Relaxed structures: Ba2CuZnO4

In Ba2CuZnO4, one Zn atom in 4 was replaced by B or Ga. All runs used one cell of 32 atoms, in which the atoms and the lattice relaxed.

Ba2CuZnO4 (P4/mmm), relaxed in PBEsol:
{"group": "P4/mmm", "cell": {"a": 3.848, "c": 9.201}, "sites": [["Ba", "2g", 0, 0, 0.2041], ["Cu", "1c", 0.5, 0.5, 0], ["O", "2f", 0, 0.5, 0], ["O", "2h", 0.5, 0.5, 0.3101], ["Zn", "1d", 0.5, 0.5, 0.5]]}

Ba2CuZnO4 (P4/mmm), relaxed in HISS:
{"group": "P4/mmm", "cell": {"a": 3.867, "c": 9.332}, "sites": [["Ba", "2g", 0, 0, 0.2008], ["Cu", "1c", 0.5, 0.5, 0], ["O", "2f", 0, 0.5, 0], ["O", "2h", 0.5, 0.5, 0.3139], ["Zn", "1d", 0.5, 0.5, 0.5]]}

B substituting for Zn in Ba2CuZnO4 (P4/mmm), 1 in 4, relaxed in PBEsol:
{"group": "I4/mmm", "cell": {"a": 7.801, "c": 18.19}, "sites": [["B", "2b", 0, 0, 0.5], ["Ba", "16m", 0.2451, 0.2451, 0.1505], ["Cu", "4d", 0, 0.5, 0.25], ["Cu", "4e", 0, 0, 0.2518], ["O", "4e", 0, 0, 0.0962], ["O", "4e", 0, 0, 0.4302], ["O", "8g", 0, 0.5, 0.096], ["O", "16n", 0, 0.2491, 0.2521], ["Zn", "2a", 0, 0, 0], ["Zn", "4c", 0, 0.5, 0]]}

B substituting for Zn in Ba2CuZnO4 (P4/mmm), 1 in 4, relaxed in HISS:
{"group": "I4/mmm", "cell": {"a": 7.856, "c": 18.475}, "sites": [["B", "2b", 0, 0, 0.5], ["Ba", "16m", 0.244, 0.244, 0.1525], ["Cu", "4d", 0, 0.5, 0.25], ["Cu", "4e", 0, 0, 0.2531], ["O", "4e", 0, 0, 0.094], ["O", "4e", 0, 0, 0.4323], ["O", "8g", 0, 0.5, 0.0939], ["O", "16n", 0, 0.249, 0.2527], ["Zn", "2a", 0, 0, 0], ["Zn", "4c", 0, 0.5, 0]]}

B substituting for Zn in Ba2CuZnO4 (P4/mmm), 1 in 4, relaxed in HSE06:
{"group": "I4/mmm", "cell": {"a": 7.888, "c": 18.524}, "sites": [["B", "2b", 0, 0, 0.5], ["Ba", "16m", 0.2441, 0.2441, 0.1525], ["Cu", "4d", 0, 0.5, 0.25], ["Cu", "4e", 0, 0, 0.253], ["O", "4e", 0, 0, 0.0945], ["O", "4e", 0, 0, 0.4321], ["O", "8g", 0, 0.5, 0.0944], ["O", "16n", 0, 0.2489, 0.2526], ["Zn", "2a", 0, 0, 0], ["Zn", "4c", 0, 0.5, 0]]}

Ga substituting for Zn in Ba2CuZnO4 (P4/mmm), 1 in 4, relaxed in PBEsol:
32
Lattice="-0.0063 7.657 0 -7.6646 0.0063 0 3.8292 3.8254 9.1407" pbc="T T T"
O -5.765 0.016 0.002
Cu -5.762 1.927 0.011
Cu -1.936 1.925 0.011
O -0.014 1.918 0.047
O -5.766 3.839 0.041
O -1.936 3.842 0.019
Cu -5.771 5.757 0.01
Cu -1.933 5.752 0.01
O -0.023 5.755 0.043
Ba -3.848 3.838 1.891
Ba -3.839 7.663 1.864
Ba -0.026 7.689 1.94
Ba -0.024 3.817 1.973
O -1.956 1.925 2.818
O -5.761 5.784 2.831
O -1.95 5.761 2.834
O -5.853 1.959 2.96
Zn -5.702 5.847 4.581
Zn -1.995 5.792 4.581
Ga -5.119 9.307 4.581
Zn -2.316 9.486 4.581
O 1.806 9.609 6.202
O -1.95 5.761 6.328
O 1.904 5.778 6.331
O -1.963 9.582 6.344
Ba -0.024 3.817 7.189
Ba -0.026 7.689 7.222
Ba -3.848 3.838 7.271
Ba -3.839 7.663 7.297
O 1.898 3.833 9.121
O -0.023 5.755 9.118
O -0.021 9.575 9.114
